Relaxed structures: Ba2AlSbO6

One point defect at a time was put into Ba2AlSbO6: O vacancy (next to 1 Al and 1 Sb); O vacancy (next to 2 Sb). The perfect cell has 30 atoms. Its lattice was held, and the atoms relaxed.

Ba2AlSbO6 (P4/mmm), relaxed in PBE:
{"group": "P4/mmm", "cell": {"a": 4.031, "c": 8.147}, "sites": [["Al", "1c", 0.5, 0.5, 0], ["Ba", "2g", 0, 0, 0.2271], ["O", "2e", 0, 0.5, 0.5], ["O", "2f", 0, 0.5, 0], ["O", "2h", 0.5, 0.5, 0.2561], ["Sb", "1d", 0.5, 0.5, 0.5]]}

A neutral O vacancy (next to 1 Al and 1 Sb) in Ba2AlSbO6 (P4/mmm), 30-atom cell, relaxed in PBE:
{"group": "Cmm2", "cell": {"a": 5.7, "b": 17.101, "c": 8.147}, "sites": [["Al", "2b", 0, 0.5, 0.0328], ["Al", "4e", 0, 0.1697, 0.9995], ["Ba", "2a", 0, 0, 0.2326], ["Ba", "2a", 0, 0, 0.7768], ["Ba", "4e", 0, 0.3321, 0.7716], ["Ba", "4e", 0, 0.3325, 0.229], ["O", "2b", 0, 0.5, 0.2623], ["O", "4c", 0.25, 0.25, 0.4962], ["O", "4c", 0.25, 0.25, 0.998], ["O", "4e", 0, 0.1673, 0.2455], ["O", "4e", 0, 0.1686, 0.7479], ["O", "8f", 0.2417, 0.4198, 0.9951], ["O", "8f", 0.2439, 0.0872, 0.498], ["Sb", "2b", 0, 0.5, 0.5097], ["Sb", "4e", 0, 0.1675, 0.4975]]}

A neutral O vacancy (next to 2 Sb) in Ba2AlSbO6 (P4/mmm), 30-atom cell, relaxed in PBE:
{"group": "P2/m", "cell": {"a": 5.7, "b": 8.147, "c": 9.013, "beta": 108.43}, "sites": [["Al", "1a", 0, 0, 0], ["Al", "2m", 0.34, 0, 0.6646], ["Ba", "2j", 0.5, 0.2261, 0], ["Ba", "4o", 0.1579, 0.224, 0.3317], ["O", "1c", 0, 0, 0.5], ["O", "1f", 0, 0.5, 0.5], ["O", "1g", 0.5, 0, 0.5], ["O", "2i", 0, 0.2561, 0], ["O", "2m", 0.1679, 0, 0.833], ["O", "2m", 0.3262, 0, 0.1644], ["O", "2n", 0.1919, 0.5, 0.8396], ["O", "2n", 0.3131, 0.5, 0.178], ["O", "4o", 0.3404, 0.2487, 0.6657], ["Sb", "1b", 0, 0.5, 0], ["Sb", "2n", 0.3415, 0.5, 0.6638]]}
